Relaxed structures: Al

In pure Al, a fraction x of the Al atoms was replaced by In. Every composition used one cell of 4 atoms, and the atoms and the lattice relaxed.

Al (Fm-3m), relaxed in PBE+D3(BJ) (VASP):
{"group": "Fm-3m", "cell": {"a": 3.986}, "sites": [["Al", "4a", 0, 0, 0]]}

Al (Fm-3m), relaxed in SCAN (VASP):
{"group": "Fm-3m", "cell": {"a": 4.009}, "sites": [["Al", "4a", 0, 0, 0]]}

Al3In (Pm-3m), relaxed in PBEsol (GPAW):
{"group": "Pm-3m", "cell": {"a": 4.2}, "sites": [["Al", "3c", 0, 0.5, 0.5], ["In", "1a", 0, 0, 0]]}

AlIn (P4/mmm), relaxed in PBEsol (GPAW):
{"group": "P4/mmm", "cell": {"a": 3.02, "c": 4.607}, "sites": [["Al", "1d", 0.5, 0.5, 0.5], ["In", "1a", 0, 0, 0]]}

AlIn (P4/mmm), relaxed in PBE+D3(BJ) (VASP):
{"group": "P4/mmm", "cell": {"a": 3.029, "c": 4.607}, "sites": [["Al", "1d", 0.5, 0.5, 0.5], ["In", "1a", 0, 0, 0]]}

AlIn (P4/mmm), relaxed in SCAN (VASP):
{"group": "P4/mmm", "cell": {"a": 3.048, "c": 4.495}, "sites": [["Al", "1d", 0.5, 0.5, 0.5], ["In", "1a", 0, 0, 0]]}

AlIn (P4/mmm), relaxed in PBE (SIESTA):
{"group": "P4/mmm", "cell": {"a": 3.082, "c": 4.701}, "sites": [["Al", "1d", 0.5, 0.5, 0.5], ["In", "1a", 0, 0, 0]]}

AlIn3 (Pm-3m), unstable to distortion according to a learned potential, relaxed in PBEsol (GPAW):
{"group": "Pm-3m", "cell": {"a": 4.536}, "sites": [["Al", "1b", 0.5, 0.5, 0.5], ["In", "3d", 0, 0, 0.5]]}

In (Fm-3m), relaxed in PBEsol (GPAW):
{"group": "Fm-3m", "cell": {"a": 4.662}, "sites": [["In", "4a", 0, 0, 0]]}

In (Fm-3m), relaxed in PBE+D3(BJ) (VASP):
{"group": "Fm-3m", "cell": {"a": 4.715}, "sites": [["In", "4a", 0, 0, 0]]}
